Relaxed structures: TiAl2

One point defect at a time was put into TiAl2: Ti-on-Al antisite (site 1 of 3); Al vacancy (site 3 of 3); Ti vacancy. The perfect cell has 36 atoms. Its lattice was held, and the atoms relaxed.

A neutral Ti-on-Al antisite (site 1 of 3) in TiAl2 (Cmmm), 36-atom cell, relaxed in PBE (VASP):
{"group": "Cmmm", "cell": {"a": 11.798, "b": 12.148, "c": 8.011}, "sites": [["Al", "2d", 0, 0, 0.5], ["Al", "4g", 0.164, 0.5, 0], ["Al", "4h", 0.1661, 0.5, 0.5], ["Al", "4l", 0, 0.5, 0.2504], ["Al", "8n", 0, 0.1693, 0.2489], ["Al", "8o", 0.1659, 0, 0.2479], ["Al", "16r", 0.1658, 0.3271, 0.252], ["Ti", "2a", 0, 0, 0], ["Ti", "4i", 0, 0.3415, 0], ["Ti", "4j", 0, 0.342, 0.5], ["Ti", "8p", 0.1712, 0.1575, 0], ["Ti", "8q", 0.168, 0.1561, 0.5]]}

A neutral Al vacancy (site 3 of 3) in TiAl2 (Cmmm), 36-atom cell, relaxed in PBE (VASP):
{"group": "Amm2", "cell": {"a": 8.011, "b": 11.798, "c": 12.148}, "sites": [["Al", "2a", 0, 0, 0.0054], ["Al", "2a", 0, 0, 0.3356], ["Al", "2b", 0.5, 0, 0.0038], ["Al", "2b", 0.5, 0, 0.3339], ["Al", "2b", 0.5, 0, 0.6614], ["Al", "4c", 0.2464, 0, 0.8289], ["Al", "4d", 0, 0.164, 0.509], ["Al", "4d", 0, 0.1662, 0.8314], ["Al", "4d", 0, 0.1675, 0.1615], ["Al", "4e", 0.5, 0.1646, 0.1606], ["Al", "4e", 0.5, 0.1664, 0.8336], ["Al", "4e", 0.5, 0.1679, 0.5065], ["Al", "8f", 0.2489, 0.1665, 0.3343], ["Ti", "4c", 0.2483, 0, 0.1774], ["Ti", "4c", 0.2514, 0, 0.4917], ["Ti", "8f", 0.2494, 0.1657, 0.9896], ["Ti", "8f", 0.2531, 0.1697, 0.6757]]}

A neutral Ti vacancy in TiAl2 (Cmmm), 36-atom cell, relaxed in PBE (VASP):
{"group": "Amm2", "cell": {"a": 8.011, "b": 11.798, "c": 12.148}, "sites": [["Al", "2a", 0, 0, 0.83], ["Al", "2b", 0.5, 0, 0.8303], ["Al", "4c", 0.2475, 0, 0.3374], ["Al", "4c", 0.2489, 0, 0.659], ["Al", "4c", 0.2505, 0, 0.0053], ["Al", "4d", 0, 0.1612, 0.3415], ["Al", "4e", 0.5, 0.1662, 0.3333], ["Al", "8f", 0.2487, 0.166, 0.1606], ["Al", "8f", 0.2489, 0.1662, 0.505], ["Al", "8f", 0.2489, 0.1678, 0.8329], ["Ti", "2a", 0, 0, 0.1798], ["Ti", "2b", 0.5, 0, 0.1746], ["Ti", "2b", 0.5, 0, 0.4894], ["Ti", "4d", 0, 0.1643, 0.9894], ["Ti", "4d", 0, 0.168, 0.6766], ["Ti", "4e", 0.5, 0.1638, 0.989], ["Ti", "4e", 0.5, 0.168, 0.6749]]}
